Monoclinic ZrTi2NbSi8 from first principles

The starting structure is that of TiSi2 (Cmcm), with 1/4 of the Ti replaced by Zr and 1/4 of the Ti replaced by Nb in one ordered arrangement.

VASP relaxed the cell in r2SCAN, with PBE PAW potentials (Si, Ti_sv, Zr_sv, Nb_sv), a 450 eV cutoff, Gaussian smearing of 0.1 eV. A copy was also relaxed with the machine-learned potential PET-OMAD-S.

Computing times, on virtual CPUs of a shared server
Method | k-points | One run
r2SCAN (VASP) | 4×9×5 | not given
r2SCAN (GPAW) | 4×9×5 | 3.8 min on 8 CPUs
MS2 (VASP) | 4×9×5 | not given
PET-OMAD-S | n/a | under 1 s on 1 CPU
One run is the wall time to compute the 12-atom cell from scratch, at fixed geometry with those k-points, plus any analysis of its bands, orbitals and charges, which differs between methods.

The density of states is a broadened average over interpolated bands, and can be 20% or more from the value at the Fermi level itself.

Formation energy (eV/atom): r2SCAN gives −0.523, PET-OMAD-S gives −0.654
Volume per atom (Å³): r2SCAN gives 15.02, PET-OMAD-S gives 14.69
Bulk modulus (GPa): PET-OMAD-S gives 136
Density of states within 0.4 eV of E_F (states/eV per atom): r2SCAN gives 0.33

It has no band gap in r2SCAN, and the states at the Fermi level are mainly Ti d and Nb d.

At 0 K, PET-OMAD-S finds no imaginary vibration in a supercell of 24 atoms.

The crystal is monoclinic (Pm). Its primitive cell in POSCAR format:
ZrTi2NbSi8
1.0
-1.7877 0 7.0148
0 -3.599 0
7.1379 0 0
Si Ti Zr Nb
8 2 1 1
Direct
0.8942 0.5 0.2105
0.1178 0 0.2713
0.4913 0.5 0.3705
0.4935 0 0.12
0.8923 0.5 0.7362
0.1164 0 0.7872
0.5012 0.5 0.8769
0.4967 0 0.6282
0.2104 0.5 0.0517
0.7851 0 0.9463
0.7912 0 0.4471
0.2099 0.5 0.554